Computed properties of Ta4Se3S5 (Cm)

This crystal was derived from TaSe2 (R-3m) by replacing 62.5% of the Se by S in an ordered pattern.

Structure relaxed by r2SCAN+D3(BJ) in our DFT code. Relaxed separately: the hybrid HSE06+D3(BJ) (our DFT code), rVV10 (our DFT code) and SCAN+rVV10 (VASP).

Computing times, on virtual CPUs of a shared AMD EPYC server
Method | k-points | One run
r2SCAN+D3(BJ) (our DFT code) | 5×5×5 | 2.1 min on 1 CPU
rVV10 (our DFT code) | 5×5×5 | 85 s on 1 CPU
r2SCAN (VASP) | 5×5×5 | not given
SCAN+rVV10 (VASP) | 5×5×5 | not given
HSEsol (our DFT code) | 5×5×5 | 1.8 min on 6 CPUs
HSE06+D3(BJ) (our DFT code) | 5×5×5 | 1.7 min on 6 CPUs
One run is the wall time to compute the 12-atom cell from scratch, at fixed geometry with those k-points, plus any analysis of its bands, orbitals and charges, which differs between methods.

The formation energy's elemental references include the S8 molecule. HSE06+D3(BJ) (our DFT code): In tests on layered crystals, this functional made a layer's own lattice about 1% too small, and put the layers about 3% too close. HSE06+D3(BJ) tends to make a metal's bands too wide and its moments too large, so a GGA is often nearer to measurement. SCAN+rVV10 is the meta-GGA SCAN with nonlocal correlation for dispersion forces. The density of states is a broadened average over interpolated bands, and can be 20% or more from the value at the Fermi level itself.

data_Ta4Se3S5
_symmetry_space_group_name_H-M 'Cm'
_symmetry_Int_Tables_number 8
_cell_length_a 11.779
_cell_length_b 6.81
_cell_length_c 7.433
_cell_angle_alpha 90
_cell_angle_beta 122.98
_cell_angle_gamma 90
loop_
_atom_site_label
_atom_site_fract_x
_atom_site_fract_y
_atom_site_fract_z
S1 0.0009 0.2503 0.7597
S2 0.249 0 0.7548
Se1 0.7394 0 0.7283
S3 0.4983 0.2505 0.2372
Se2 0.7578 0 0.2643
Se3 0.2588 0 0.2691
Ta1 0.2501 0.2467 0.9975
Ta2 0.9991 0 0.9972
Ta3 0.4973 0 0.9975

Property | r2SCAN+D3(BJ) | HSE06+D3(BJ) | rVV10 | SCAN+rVV10
Formation energy (eV/atom) | −1.126 | −1.109 | −0.974 | −1.026
Volume per atom (Å³) | 20.84 | 19.39 | 21.51 | 20.84
Bulk modulus (GPa) | 45 | n/a | 44 | n/a
Density of states within 0.4 eV of E_F (states/eV per atom) | 0.44 | 0.35 | 0.48 | 0.43
Shear modulus (GPa) | 25 | n/a | 21 | n/a

It has no band gap in r2SCAN+D3(BJ), and the states at the Fermi level are mainly Ta d. It has none in HSEsol or HSE06+D3(BJ) either.

At 0 K, rVV10 finds no imaginary vibration at the zone centre.